Crystal record: MgScSi6 (P4/mmm)

MgScSi6 was modelled from MgScGa6 (P4/mmm) by replacing Ga by Si.

The geometry is from r2SCAN (VASP, 450 eV cutoff) under symmetry constraints. Values from PBEsol (VASP), the machine-learned potential PET-OMat-S and SOGGA11 (VASP) follow a separate relaxation.

Computing times, on virtual CPUs of a shared Intel Xeon server
Method | k-points | One run
r2SCAN (VASP) | 6×6×9 | 1.9 min on 1 CPU
PBEsol (VASP) | 6×6×9 | 44 s on 1 CPU
SOGGA11 (VASP) | 6×6×9 | 66 s on 1 CPU
LAK (VASP) | 6×6×9 | 2.8 min on 1 CPU
HSE06 (VASP) | 6×6×8 | 4.7 min on 16 CPUs
PET-OMat-S | n/a | under 1 s on 1 CPU
One run is the wall time to compute the 8-atom cell from scratch, at fixed geometry with those k-points, plus any analysis of its bands, orbitals and charges, which differs between methods. HSE06 (VASP) takes its exact exchange from every second k-point along each axis.

A machine-learned potential finds that this structure, once disturbed, distorts and gains at least 69 meV per atom. r2SCAN: This metal's shear constants change too much with the k-mesh or smearing to give. SOGGA11 is a GGA of the Minnesota family, which keeps the gradient expansion to second order and was otherwise fitted to molecules. The density of states is a broadened average over interpolated bands, and can be 20% or more from the value at the Fermi level itself.

Method | Formation energy (eV/atom) | Volume per atom (Å³) | Bulk modulus (GPa) | Density of states at E_F (states/eV per atom)
r2SCAN | 0.135 | 15.54 | 84 | 0.33
PBEsol | −0.062 | 15.34 | 90 | 0.36
PET-OMat-S | 0.066 | 15.60 | 77 | n/a
SOGGA11 | 0.049 | 17.24 | n/a | 0.35

It has no band gap in r2SCAN, and the states at the Fermi level are mainly Si p and Sc d. It has none in HSE06 either.

At 0 K, PBEsol finds it unstable, with imaginary vibration at the zone centre (down to 41i cm⁻¹). In r2SCAN it is unstable against its elements.

The crystal is tetragonal, P4/mmm (No. 123), with a = 5.609 Å, c = 3.952 Å. Its sites are Mg 1c (1/2, 1/2, 0); Sc 1a (0, 0, 0); Si 2f (0, 1/2, 0), 4k (0.261, 0.261, 1/2).